Relaxed structures from a DFT study of Pb on Al's site in AlN (P63mc)

They can include metastable forms and reference structures, such as a clean host or a free molecule. Learned potentials proposed many of the starting structures, and made any amorphous part.

A periodic cell (Al31N32Pb, charge +1), relaxed in r2SCAN:
64
Lattice="7.7677 2.6908 -4.9791 -1.5535 8.0724 -4.9791 7.7677 2.6908 4.9791" pbc="T T T"
N 4.661 9.882 -8.057
N 7.772 9.873 -8.053
Al 3.114 8.965 -7.466
Al 6.211 8.98 -7.466
N 4.671 6.272 -5.56
N 7.762 6.477 -5.641
N 3.141 8.962 -5.572
N 6.21 8.998 -5.574
N 9.332 8.991 -5.571
N 10.861 11.64 -5.572
Pb 7.769 4.483 -4.977
Al 3.111 7.173 -4.98
Al 6.176 7.234 -4.967
Al 9.35 7.23 -4.97
Al 4.667 9.864 -4.968
Al 7.771 9.854 -4.971
Al 10.871 9.868 -4.972
Al 12.395 12.504 -4.97
N 1.568 4.495 -3.084
N 4.663 4.483 -3.071
N 10.87 4.477 -3.074
N 3.11 7.173 -3.086
N 6.217 7.173 -3.071
N 9.307 7.167 -3.078
N 12.399 7.186 -3.086
N 4.658 9.847 -3.084
N 7.769 9.841 -3.086
N 10.872 9.867 -3.074
N 13.958 9.885 -3.085
N 7.766 4.485 -2.847
Al 3.103 3.585 -2.483
Al 1.567 6.281 -2.486
Al 4.657 6.28 -2.486
Al 10.863 6.274 -2.487
Al 3.111 8.956 -2.486
Al 6.213 8.973 -2.484
Al 9.327 8.965 -2.486
Al 12.423 8.972 -2.484
Al 6.169 3.567 -2.411
Al 9.363 3.563 -2.41
Al 7.763 6.327 -2.411
N 1.733 0.793 -0.664
N 13.806 6.183 -0.663
N 3.095 3.581 -0.582
N 4.651 6.283 -0.592
N 10.848 6.267 -0.594
N 9.344 8.942 -0.593
N 6.213 8.981 -0.582
N 6.193 3.59 -0.532
N 9.327 3.584 -0.532
N 7.755 6.294 -0.532
Al 3.179 1.793 0.01
Al 4.639 4.502 0.009
Al 7.761 4.487 0.015
Al 10.886 4.487 0.008
Al 6.188 7.184 0.009
Al 9.326 7.17 0.011
Al 12.359 7.179 0.012
Al 7.804 9.803 0.01
N 7.765 4.485 1.942
N 10.897 4.495 1.893
Al 6.172 3.569 2.421
Al 9.36 3.564 2.417
Al 7.762 6.322 2.421

A periodic cell (Al31N32Pb, charge -1), relaxed in r2SCAN:
64
Lattice="7.7677 2.6908 -4.9791 -1.5535 8.0724 -4.9791 7.7677 2.6908 4.9791" pbc="T T T"
N 4.662 9.9 -8.056
N 7.779 9.881 -8.051
Al 3.117 8.973 -7.454
Al 6.212 8.995 -7.461
N 7.754 6.567 -5.737
N 3.155 8.948 -5.563
N 6.204 9.021 -5.569
N 9.355 8.984 -5.563
N 10.878 11.623 -5.562
N 4.668 6.274 -5.549
Al 3.115 7.17 -4.972
Al 6.208 7.227 -4.992
Al 9.31 7.205 -4.991
Al 10.876 9.865 -4.964
Al 12.396 12.551 -4.991
Al 4.657 9.848 -4.941
Al 7.789 9.826 -4.95
Pb 7.769 4.483 -4.85
N 1.593 4.505 -3.077
N 4.675 4.478 -3.072
N 10.867 4.466 -3.072
N 3.115 7.171 -3.077
N 6.227 7.165 -3.072
N 9.291 7.157 -3.077
N 12.368 7.204 -3.079
N 4.662 9.821 -3.077
N 7.768 9.813 -3.081
N 10.867 9.871 -3.066
N 13.927 9.903 -3.079
Al 3.109 3.587 -2.475
Al 1.565 6.278 -2.474
Al 4.669 6.273 -2.491
Al 10.85 6.266 -2.481
Al 3.113 8.959 -2.474
Al 6.215 8.967 -2.475
Al 9.323 8.959 -2.475
Al 12.417 8.975 -2.468
Al 6.171 3.571 -2.336
Al 9.365 3.561 -2.334
N 7.77 4.483 -2.273
Al 7.761 6.323 -2.336
N 1.812 0.747 -0.76
N 13.723 6.145 -0.759
N 3.079 3.576 -0.578
N 4.655 6.281 -0.593
N 10.824 6.261 -0.59
N 9.362 8.938 -0.585
N 6.209 8.998 -0.577
N 6.097 3.543 -0.452
N 7.747 6.401 -0.452
N 9.422 3.528 -0.45
Al 7.761 4.487 -0.197
Al 3.153 1.766 -0.014
Al 4.603 4.499 0.033
Al 10.918 4.485 0.029
Al 6.172 7.217 0.033
Al 9.334 7.188 0.038
Al 12.379 7.154 -0.013
Al 7.814 9.839 -0.015
N 7.762 4.487 1.845
N 10.921 4.51 1.898
Al 6.183 3.58 2.388
Al 9.344 3.574 2.385
Al 7.759 6.307 2.389

A periodic cell (Al31N32Pb, charge -3), relaxed in r2SCAN:
64
Lattice="7.7677 2.6908 -4.9791 -1.5535 8.0724 -4.9791 7.7677 2.6908 4.9791" pbc="T T T"
N 4.654 9.905 -8.068
N 7.779 9.862 -8.066
Al 6.208 8.981 -7.471
Al 3.076 8.985 -7.448
N 0.446 8.683 -5.917
N 7.796 6.639 -5.797
N 4.626 6.3 -5.597
N 3.156 8.97 -5.567
N 6.202 8.976 -5.594
N 9.378 8.974 -5.587
N 10.897 11.597 -5.585
Al 4.769 4.504 -4.961
Al 6.224 7.115 -4.974
Al 3.093 7.185 -5.002
Al 9.322 7.188 -4.997
Al 4.668 9.83 -4.978
Al 7.788 9.809 -5.019
Al 10.877 9.86 -4.977
Al 12.412 12.541 -5.011
Pb 7.615 4.594 -4.689
N 7.754 9.786 -3.167
N 1.591 4.502 -3.107
N 10.9 4.483 -3.07
N 3.106 7.179 -3.099
N 9.295 7.169 -3.076
N 12.378 7.217 -3.116
N 4.674 9.813 -3.127
N 10.853 9.882 -3.085
N 13.921 9.894 -3.108
N 4.611 4.487 -3.024
N 6.201 7.202 -3.036
Al 3.081 3.575 -2.486
Al 9.328 3.599 -2.454
Al 1.565 6.267 -2.495
Al 4.654 6.281 -2.495
Al 10.877 6.281 -2.476
Al 3.131 8.971 -2.493
Al 6.214 8.991 -2.495
Al 9.3 8.993 -2.468
Al 12.404 8.982 -2.492
Al 6.151 3.604 -2.368
Al 7.743 6.348 -2.335
N 7.747 4.514 -2.205
N 13.691 6.047 -0.85
N 3.078 3.567 -0.592
N 4.658 6.278 -0.598
N 10.878 6.285 -0.598
N 9.359 8.909 -0.586
N 6.218 8.989 -0.595
N 6.1 3.533 -0.469
N 9.439 3.519 -0.516
N 7.763 6.41 -0.451
Al 7.774 4.481 -0.226
Al 3.064 1.749 -0.026
Al 4.604 4.482 0.003
Al 10.937 4.493 -0.036
Al 6.183 7.217 0.012
Al 9.372 7.175 0.019
Al 7.807 9.874 -0.041
N 7.773 4.483 1.802
N 10.927 4.532 1.82
Al 9.368 3.553 2.329
Al 6.196 3.568 2.352
Al 7.767 6.301 2.365

A periodic cell (Al31N32Pb, charge -3, atomic moments summing to 0.9 μB), relaxed in r2SCAN:
64
Lattice="7.7677 2.6908 -4.9791 -1.5535 8.0724 -4.9791 7.7677 2.6908 4.9791" pbc="T T T"
N 7.787 9.836 -8.026
N 4.636 9.865 -8.033
Al 6.203 8.965 -7.457
Al 3.078 8.969 -7.443
N 7.739 6.682 -5.846
N 4.628 6.286 -5.571
N 3.118 8.96 -5.555
N 6.18 9.001 -5.576
N 9.373 8.952 -5.554
N 10.909 11.606 -5.554
Al 9.276 7.129 -4.984
Al -0.016 7.204 -4.984
Al 3.079 7.181 -4.976
Al 6.214 7.166 -5
Al 4.637 9.836 -4.97
Al 7.788 9.796 -4.991
Al 10.872 9.856 -4.964
Al 12.438 12.604 -4.984
Pb 7.774 4.467 -4.639
N 1.597 4.489 -3.119
N 4.648 4.475 -3.069
N 3.103 7.167 -3.078
N 6.208 7.175 -3.071
N 9.302 7.181 -3.053
N 12.351 7.222 -3.125
N 4.668 9.812 -3.118
N 7.752 9.796 -3.131
N 10.842 9.872 -3.066
N 13.895 9.891 -3.125
N 10.901 4.467 -3.049
Al 3.093 3.573 -2.496
Al 1.565 6.238 -2.461
Al 4.661 6.269 -2.506
Al 10.864 6.271 -2.475
Al 3.138 8.965 -2.461
Al 6.208 8.972 -2.498
Al 9.295 8.977 -2.463
Al 12.396 8.977 -2.485
Al 6.176 3.565 -2.379
Al 9.354 3.558 -2.387
Al 7.759 6.306 -2.38
N 7.766 4.475 -2.188
N 1.887 0.692 -0.879
N 13.608 6.085 -0.868
N 3.082 3.577 -0.607
N 4.646 6.276 -0.614
N 10.819 6.277 -0.594
N 9.325 8.95 -0.575
N 6.202 8.979 -0.608
N 6.08 3.532 -0.473
N 9.442 3.508 -0.476
N 7.739 6.403 -0.473
Al 7.759 4.476 -0.219
Al 3.064 1.775 -0.007
Al 4.592 4.493 -0.002
Al 10.939 4.486 -0.014
Al 6.163 7.214 -0.003
Al 9.324 7.195 0.009
Al 12.427 7.163 -0.02
N 7.753 4.483 1.796
N 10.919 4.516 1.845
Al 9.34 3.567 2.333
Al 6.168 3.577 2.35
Al 7.747 6.308 2.351

A periodic cell (Al31N32Pb, charge -2, atomic moments summing to 0.5 μB), relaxed in r2SCAN:
64
Lattice="7.7677 2.6908 -4.9791 -1.5535 8.0724 -4.9791 7.7677 2.6908 4.9791" pbc="T T T"
N 4.66 9.901 -8.051
N 7.779 9.871 -8.047
Al 6.212 8.986 -7.452
Al 3.101 8.978 -7.446
N 7.784 6.617 -5.767
N 4.644 6.287 -5.564
N 3.146 8.957 -5.559
N 6.2 8.992 -5.566
N 9.367 8.983 -5.563
N 10.885 11.608 -5.562
Al 4.692 4.481 -4.97
Al 3.103 7.177 -4.975
Al 6.219 7.166 -4.972
Al 9.319 7.201 -4.985
Al 7.787 9.818 -4.973
Al 10.878 9.861 -4.96
Al 12.403 12.541 -4.99
Al 4.658 9.835 -4.949
Pb 7.675 4.571 -4.737
N 1.595 4.504 -3.087
N 10.886 4.474 -3.06
N 3.111 7.173 -3.077
N 9.295 7.159 -3.066
N 12.373 7.21 -3.087
N 4.668 9.814 -3.092
N 7.763 9.802 -3.11
N 10.862 9.875 -3.065
N 13.923 9.899 -3.085
N 4.643 4.478 -3.041
N 6.215 7.186 -3.043
Al 3.094 3.58 -2.471
Al 1.565 6.271 -2.473
Al 4.664 6.274 -2.487
Al 10.866 6.272 -2.468
Al 3.123 8.963 -2.472
Al 6.215 8.979 -2.473
Al 9.313 8.97 -2.467
Al 12.413 8.977 -2.47
Al 9.344 3.581 -2.382
Al 6.159 3.585 -2.338
Al 7.75 6.333 -2.326
N 7.752 4.497 -2.215
N 1.859 0.702 -0.826
N 13.712 6.086 -0.796
N 3.08 3.571 -0.574
N 4.657 6.278 -0.588
N 10.858 6.276 -0.582
N 9.358 8.931 -0.58
N 6.214 8.992 -0.574
N 9.431 3.524 -0.473
N 6.095 3.534 -0.447
N 7.757 6.408 -0.44
Al 7.766 4.484 -0.202
Al 3.107 1.756 -0.01
Al 4.602 4.49 0.029
Al 10.927 4.489 0.009
Al 6.177 7.216 0.031
Al 9.355 7.186 0.035
Al 7.808 9.86 -0.017
N 7.765 4.486 1.83
N 10.922 4.517 1.873
Al 6.191 3.572 2.379
Al 9.349 3.566 2.37
Al 7.764 6.306 2.382

A periodic cell (Al31N32Pb, atomic moments summing to 0.8 μB), relaxed in r2SCAN:
64
Lattice="7.7677 2.6908 -4.9791 -1.5535 8.0724 -4.9791 7.7677 2.6908 4.9791" pbc="T T T"
N 4.659 9.886 -8.049
N 7.777 9.873 -8.043
Al 3.114 8.969 -7.453
Al 6.211 8.986 -7.458
N 7.756 6.57 -5.684
N 3.16 8.96 -5.56
N 6.206 9.017 -5.567
N 9.348 8.995 -5.561
N 10.865 11.622 -5.561
N 4.668 6.273 -5.547
Al 3.111 7.173 -4.973
Al 6.184 7.24 -4.969
Al 9.335 7.225 -4.971
Al 7.78 9.842 -4.961
Al 4.669 9.865 -4.951
Al 10.877 9.864 -4.958
Al 12.391 12.519 -4.971
Pb 7.769 4.48 -4.924
N 1.577 4.497 -3.076
N 4.664 4.481 -3.062
N 10.873 4.473 -3.064
N 3.109 7.174 -3.078
N 6.218 7.174 -3.062
N 9.302 7.165 -3.07
N 12.385 7.198 -3.081
N 4.661 9.839 -3.077
N 7.768 9.828 -3.083
N 10.868 9.869 -3.06
N 13.94 9.892 -3.081
N 7.769 4.485 -2.638
Al 3.104 3.585 -2.474
Al 1.567 6.277 -2.474
Al 4.66 6.278 -2.487
Al 10.859 6.272 -2.479
Al 3.114 8.958 -2.474
Al 6.213 8.973 -2.474
Al 9.324 8.962 -2.473
Al 12.418 8.974 -2.469
Al 6.171 3.569 -2.379
Al 9.365 3.562 -2.375
Al 7.761 6.326 -2.378
N 1.823 0.741 -0.712
N 13.723 6.142 -0.705
N 3.092 3.578 -0.573
N 4.653 6.282 -0.59
N 10.828 6.261 -0.588
N 9.354 8.927 -0.581
N 6.213 8.986 -0.573
N 6.167 3.583 -0.492
N 9.353 3.569 -0.489
N 7.747 6.321 -0.492
Al 3.178 1.78 0.01
Al 4.625 4.503 0.021
Al 7.762 4.488 -0.016
Al 10.902 4.485 0.017
Al 6.179 7.196 0.022
Al 9.326 7.168 0.028
Al 12.357 7.167 0.01
Al 7.813 9.811 0.01
N 7.764 4.487 1.929
N 10.907 4.502 1.896
Al 6.169 3.572 2.423
Al 9.362 3.563 2.416
Al 7.757 6.325 2.423

A periodic cell (Al77N78Pb, charge +1), relaxed in r2SCAN:
156
Lattice="10.8748 2.6908 4.9791 6.2141 5.3816 -9.9581 -1.5535 8.0724 9.9581" pbc="T T T"
Al 7.816 6.254 -7.378
N 10.869 6.276 -5.555
N 4.647 6.272 -5.514
N 7.778 6.273 -5.509
Al 6.213 7.179 -4.953
Al 12.417 7.17 -4.969
Al 4.662 4.476 -4.949
Al 7.769 4.477 -4.944
Al 9.33 7.179 -4.945
N 4.664 4.483 -3.057
N 7.768 4.481 -3.052
N 6.213 7.179 -3.061
N 9.326 7.177 -3.053
N 12.429 7.175 -3.067
N 15.538 7.183 -3.072
N 7.773 9.863 -3.062
N 10.875 9.867 -3.073
N 13.988 9.863 -3.074
Al 3.111 3.588 -2.488
Al 6.215 3.582 -2.476
Al 4.662 6.281 -2.476
Al 7.765 6.281 -2.48
Al 10.876 6.278 -2.471
Al 13.979 6.276 -2.48
Al 6.216 8.971 -2.476
Al 9.326 8.971 -2.474
Al 12.421 8.97 -2.479
Al 15.489 8.943 -2.404
N 3.099 3.583 -0.581
N 6.211 3.584 -0.581
N 4.661 6.28 -0.578
N 7.764 6.282 -0.585
N 10.881 6.275 -0.566
N 13.989 6.28 -0.587
N 6.216 8.972 -0.577
N 9.329 8.966 -0.581
N 12.432 8.974 -0.584
N 7.795 11.636 -0.585
N 4.666 11.675 -0.579
N 10.883 11.655 -0.583
N 13.987 11.66 -0.577
Al 3.191 1.796 0.015
Al 4.665 4.488 0.006
Al 7.759 4.49 -0.009
Al 10.88 4.483 0.013
Al 1.595 4.552 0.014
Al 3.121 7.195 0.011
Al 6.214 7.178 0.009
Al 9.315 7.178 -0.008
Al 12.441 7.183 -0.005
Al 4.666 9.867 0.011
Al 7.779 9.852 0.008
Al 10.877 9.865 0.009
Al 13.973 9.873 0.03
Al 6.256 12.492 0.017
Al 9.338 12.551 0.008
Al 12.43 12.554 0.009
N 3.104 1.79 1.909
N 1.547 4.483 1.907
N 4.649 4.485 1.904
N 7.746 4.492 1.886
N 10.877 4.484 1.945
N 3.11 7.179 1.908
N 6.212 7.178 1.91
N 9.306 7.188 1.887
N 12.448 7.192 1.889
N 4.664 9.876 1.909
N 7.765 9.872 1.906
N 10.876 9.867 1.909
N 13.985 9.876 1.92
N 6.217 12.567 1.91
N 9.323 12.557 1.908
N 12.427 12.551 1.907
N 15.533 12.56 1.923
N 0.002 1.795 2.143
Al 9.278 3.564 2.415
Al 10.877 6.329 2.415
Al 3.105 3.588 2.506
Al 6.199 3.586 2.49
Al 1.56 6.288 2.499
Al 4.66 6.28 2.496
Al 7.764 6.282 2.483
Al 3.113 8.973 2.495
Al 6.216 8.972 2.497
Al 9.318 8.981 2.491
Al 12.434 8.984 2.498
Al 4.664 11.662 2.508
Al 7.775 11.659 2.506
Al 10.874 11.659 2.501
Al 13.981 11.666 2.508
Al 9.329 14.346 2.507
Al 12.423 14.339 2.496
N 9.134 3.481 4.313
N 10.875 6.496 4.312
N -0.002 3.605 4.443
N 3.095 3.583 4.402
N 6.174 3.581 4.391
N 1.561 6.276 4.394
N 4.66 6.279 4.396
N 7.773 6.275 4.393
N 3.115 8.97 4.391
N 6.216 8.97 4.397
N 9.308 9.004 4.392
N 12.442 9.006 4.397
N 4.662 11.665 4.405
N 7.763 11.67 4.402
N 10.867 11.661 4.4
N 13.986 11.674 4.406
N 12.405 14.324 4.397
Al 1.559 4.491 5.007
Al 4.639 4.489 4.988
Al 7.687 4.488 4.99
Pb 10.875 4.486 4.982
Al 3.11 7.179 4.985
Al 6.208 7.179 4.985
Al 9.278 7.242 4.988
Al 1.568 9.869 4.971
Al 4.664 9.866 4.986
Al 7.757 9.884 4.99
Al 10.873 9.877 4.989
Al 12.418 12.541 4.994
Al 9.318 12.557 4.996
Al 13.947 15.181 4.993
N 0.007 7.154 6.867
N 3.113 7.175 6.885
N 6.221 7.173 6.883
N 9.326 7.172 6.881
N 1.577 9.874 6.866
N 4.67 9.866 6.883
N 7.771 9.869 6.89
N 10.877 9.866 6.89
N 9.322 12.557 6.899
N 12.428 12.557 6.894
Al 0.047 8.944 7.396
Al 1.566 6.271 7.475
Al 4.666 6.278 7.477
Al 7.768 6.279 7.484
Al 3.125 8.968 7.47
Al 6.219 8.967 7.474
Al 9.322 8.974 7.476
Al 7.769 11.66 7.487
Al 10.875 11.66 7.482
Al 10.874 6.334 7.553
N 0.19 8.865 9.294
N 3.148 8.963 9.371
N 6.225 8.964 9.371
N 9.325 8.964 9.369
N 7.773 11.66 9.393
N 10.878 11.659 9.388
Al 9.313 7.182 9.988
Al 4.686 9.865 9.968
Al 7.772 9.855 9.953
Al 10.88 9.854 9.951
N 7.766 9.845 11.848
N 4.662 9.864 11.867
Al 9.324 8.97 12.451

A periodic cell (Al77N78Pb, charge -1), relaxed in r2SCAN:
156
Lattice="10.8748 2.6908 4.9791 6.2141 5.3816 -9.9581 -1.5535 8.0724 9.9581" pbc="T T T"
Al 7.811 6.259 -7.311
N 6.213 7.18 -7.264
N 10.887 6.279 -5.554
N 4.553 6.224 -5.436
N 7.865 6.228 -5.43
Al 6.208 7.183 -5.168
Al 12.432 7.178 -4.976
Al 4.642 4.457 -4.925
Al 9.355 7.184 -4.925
N 6.21 7.182 -3.138
N 12.433 7.181 -3.071
N 15.535 7.195 -3.07
N 10.875 9.879 -3.072
N 13.992 9.861 -3.071
N 4.661 4.465 -3.039
N 7.767 4.462 -3.038
N 9.346 7.19 -3.039
N 7.788 9.88 -3.041
Al 3.099 3.583 -2.48
Al 6.211 3.575 -2.467
Al 4.672 6.29 -2.525
Al 7.751 6.292 -2.538
Al 10.885 6.279 -2.472
Al 13.986 6.28 -2.489
Al 6.213 8.96 -2.524
Al 9.33 8.98 -2.465
Al 12.425 8.978 -2.483
Al 15.49 8.948 -2.336
N 3.096 3.584 -0.576
N 6.21 3.582 -0.577
N 4.666 6.281 -0.603
N 7.759 6.289 -0.626
N 10.884 6.274 -0.576
N 13.981 6.266 -0.601
N 6.212 8.969 -0.601
N 9.329 8.967 -0.578
N 12.409 8.981 -0.588
N 7.801 11.619 -0.57
N 4.667 11.681 -0.575
N 10.882 11.66 -0.578
N 13.983 11.662 -0.572
Al 3.163 1.777 0.004
Al 4.655 4.49 -0.004
Al 7.755 4.505 -0.027
Al 10.88 4.483 0.013
Al 3.13 7.193 -0.001
Al 6.214 7.178 -0.014
Al 9.31 7.172 -0.027
Al 12.443 7.185 -0.013
Al 7.771 9.843 0.003
Al 4.67 9.88 -0.003
Al 10.867 9.867 0.015
Al 6.262 12.529 0.006
Al 9.33 12.557 0.011
Al 12.429 12.56 0.012
Al 13.943 9.873 0.057
N 3.1 1.786 1.917
N 1.536 4.483 1.911
N 4.644 4.486 1.901
N 7.737 4.507 1.857
N 10.875 4.485 1.919
N 3.115 7.181 1.9
N 6.207 7.182 1.895
N 9.292 7.187 1.857
N 12.455 7.193 1.868
N 4.664 9.883 1.903
N 7.761 9.868 1.904
N 10.868 9.865 1.915
N 13.96 9.886 1.941
N 6.218 12.577 1.916
N 9.32 12.56 1.915
N 12.418 12.559 1.911
N 15.513 12.573 1.943
Al 9.274 3.571 2.429
Al 10.873 6.327 2.428
Al 3.091 3.585 2.501
Al 6.206 3.598 2.494
Al 1.562 6.284 2.491
Al 4.66 6.28 2.491
Al 7.764 6.283 2.478
Al 3.116 8.974 2.486
Al 6.21 8.973 2.491
Al 9.312 8.966 2.495
Al 12.424 8.97 2.513
Al 4.662 11.68 2.501
Al 7.766 11.66 2.501
Al 10.871 11.659 2.503
Al 13.971 11.672 2.52
Al 9.327 14.355 2.506
Al 12.432 14.352 2.505
N 9.042 3.435 4.243
N 10.873 6.593 4.242
N 3.086 3.59 4.405
N 6.152 3.591 4.395
N 1.575 6.297 4.387
N 4.659 6.285 4.394
N 7.767 6.279 4.388
N 3.116 8.974 4.382
N 6.208 8.972 4.394
N 9.291 9.013 4.395
N 12.452 9.019 4.408
N 4.659 11.669 4.407
N 7.764 11.658 4.401
N 10.864 11.656 4.401
N 13.986 11.678 4.414
N 12.404 14.305 4.403
N -0.007 3.713 4.522
Al 1.565 4.52 5.033
Al 4.631 4.494 4.988
Al 7.71 4.471 4.974
Al 3.113 7.191 4.987
Al 6.215 7.176 4.983
Al 9.308 7.226 4.971
Al 12.434 7.229 4.98
Al 1.56 9.866 4.963
Al 4.659 9.871 4.984
Al 7.754 9.879 4.988
Al 10.869 9.867 4.983
Al 6.223 12.534 5.035
Al 12.416 12.537 4.995
Al 9.315 12.559 4.989
Al 13.943 15.219 4.978
Pb 10.874 4.485 5.13
N 0.002 7.147 6.846
N 1.579 9.88 6.844
N 3.11 7.184 6.89
N 6.222 7.172 6.885
N 9.332 7.168 6.883
N 4.666 9.861 6.881
N 7.766 9.867 6.887
N 10.874 9.865 6.886
N 9.321 12.558 6.891
N 12.427 12.553 6.891
Al 0.042 8.946 7.413
Al 1.556 6.286 7.493
Al 4.663 6.285 7.481
Al 7.779 6.273 7.482
Al 3.11 8.976 7.482
Al 6.215 8.966 7.473
Al 9.319 8.966 7.467
Al 7.771 11.659 7.488
Al 10.873 11.657 7.477
Al 10.872 6.333 7.622
N 0.278 8.816 9.225
N 3.169 8.969 9.381
N 6.225 8.967 9.368
N 9.313 8.98 9.357
N 7.769 11.667 9.383
N 10.875 11.654 9.375
Al 7.771 9.866 9.947
Al 10.877 9.85 9.943
Al 9.297 7.21 10.015
Al 4.689 9.87 9.976
N 7.767 9.844 11.827
N 4.667 9.872 11.875
Al 9.321 8.985 12.459

A periodic cell (Al77N78Pb, atomic moments summing to 0.7 μB), relaxed in r2SCAN:
156
Lattice="10.8748 2.6908 4.9791 6.2141 5.3816 -9.9581 -1.5535 8.0724 9.9581" pbc="T T T"
N 6.214 7.178 -7.634
Al 7.809 6.258 -7.351
N 10.868 6.277 -5.552
N 4.622 6.257 -5.482
N 7.799 6.261 -5.474
Al 6.21 7.181 -4.996
Al 12.417 7.173 -4.971
Al 4.654 4.47 -4.939
Al 7.77 4.475 -4.934
Al 9.334 7.181 -4.936
N 6.212 7.18 -3.077
N 12.428 7.177 -3.066
N 15.535 7.184 -3.066
N 7.778 9.867 -3.053
N 10.87 9.871 -3.068
N 13.986 9.862 -3.067
N 4.666 4.479 -3.049
N 7.768 4.477 -3.044
N 9.331 7.181 -3.045
Al 3.108 3.587 -2.483
Al 6.214 3.58 -2.47
Al 4.665 6.283 -2.485
Al 7.76 6.285 -2.492
Al 10.878 6.277 -2.47
Al 13.981 6.277 -2.484
Al 6.216 8.968 -2.483
Al 9.325 8.974 -2.466
Al 12.421 8.974 -2.48
Al 15.494 8.947 -2.38
N 3.099 3.584 -0.576
N 6.212 3.583 -0.578
N 4.663 6.28 -0.58
N 7.763 6.283 -0.595
N 10.881 6.272 -0.568
N 13.986 6.278 -0.593
N 6.216 8.971 -0.577
N 9.332 8.963 -0.577
N 12.426 8.974 -0.584
N 7.804 11.62 -0.575
N 4.667 11.677 -0.574
N 10.887 11.653 -0.577
N 13.989 11.658 -0.57
Al 3.186 1.785 0.014
Al 4.661 4.486 0.006
Al 7.758 4.494 -0.012
Al 10.879 4.483 0.023
Al 1.581 4.554 0.012
Al 3.126 7.2 0.011
Al 6.214 7.177 0.006
Al 9.314 7.174 -0.011
Al 12.44 7.182 -0.007
Al 7.781 9.846 0.013
Al 4.668 9.875 0.01
Al 10.875 9.863 0.016
Al 13.965 9.87 0.042
Al 6.266 12.505 0.016
Al 9.338 12.552 0.011
Al 12.433 12.555 0.013
N 3.103 1.789 1.918
N 1.544 4.486 1.914
N 4.645 4.488 1.906
N 7.74 4.499 1.875
N 10.879 4.482 1.943
N 3.113 7.183 1.909
N 6.208 7.18 1.909
N 9.3 7.188 1.877
N 12.454 7.194 1.88
N 4.664 9.88 1.911
N 7.761 9.87 1.911
N 10.872 9.865 1.915
N 13.979 9.88 1.931
N 6.218 12.57 1.919
N 9.322 12.559 1.913
N 12.424 12.552 1.912
N 15.529 12.561 1.934
Al 9.273 3.564 2.431
Al 10.877 6.332 2.431
Al 3.098 3.587 2.507
Al 6.201 3.592 2.497
Al 1.561 6.287 2.497
Al 4.658 6.281 2.501
Al 7.764 6.282 2.485
Al 3.114 8.975 2.495
Al 6.212 8.973 2.5
Al 9.313 8.974 2.499
Al 12.431 8.979 2.507
Al 4.663 11.672 2.508
Al 7.771 11.661 2.507
Al 10.871 11.659 2.504
Al 13.978 11.669 2.516
Al 9.326 14.349 2.509
Al 12.427 14.343 2.504
N 9.059 3.441 4.279
N 10.875 6.578 4.279
N 3.088 3.586 4.409
N 6.153 3.586 4.397
N 1.564 6.283 4.393
N 4.657 6.283 4.401
N 7.769 6.277 4.394
N 3.114 8.973 4.39
N 6.211 8.97 4.4
N 9.293 9.016 4.399
N 12.45 9.023 4.404
N 4.661 11.667 4.411
N 7.76 11.668 4.406
N 10.864 11.659 4.402
N 13.987 11.679 4.412
N 12.397 14.308 4.404
N -0.003 3.635 4.476
Al 1.558 4.502 5.018
Al 4.631 4.492 4.993
Al 7.692 4.477 4.987
Pb 10.875 4.484 5.029
Al 3.108 7.185 4.989
Al 6.211 7.176 4.988
Al 9.291 7.239 4.985
Al 1.565 9.871 4.968
Al 4.661 9.868 4.988
Al 7.751 9.886 4.994
Al 10.869 9.874 4.988
Al 12.414 12.535 4.998
Al 9.316 12.558 4.993
Al 13.939 15.194 4.989
N 0.007 7.146 6.857
N 3.112 7.179 6.89
N 6.221 7.172 6.888
N 9.327 7.172 6.888
N 1.582 9.878 6.855
N 4.671 9.866 6.884
N 7.768 9.871 6.893
N 10.875 9.867 6.891
N 9.32 12.557 6.895
N 12.426 12.554 6.896
Al 0.053 8.94 7.412
Al 1.564 6.274 7.487
Al 4.665 6.28 7.483
Al 7.773 6.276 7.486
Al 3.121 8.972 7.48
Al 6.217 8.966 7.476
Al 9.32 8.97 7.473
Al 7.769 11.661 7.491
Al 10.872 11.66 7.482
Al 10.874 6.329 7.579
N 0.269 8.821 9.259
N 3.17 8.966 9.379
N 6.229 8.963 9.372
N 9.324 8.968 9.365
N 7.772 11.661 9.392
N 10.876 11.658 9.386
Al 9.31 7.19 10.001
Al 4.694 9.868 9.977
Al 7.776 9.856 9.953
Al 10.879 9.854 9.95
N 7.768 9.841 11.839
N 4.664 9.867 11.876
Al 9.324 8.974 12.457
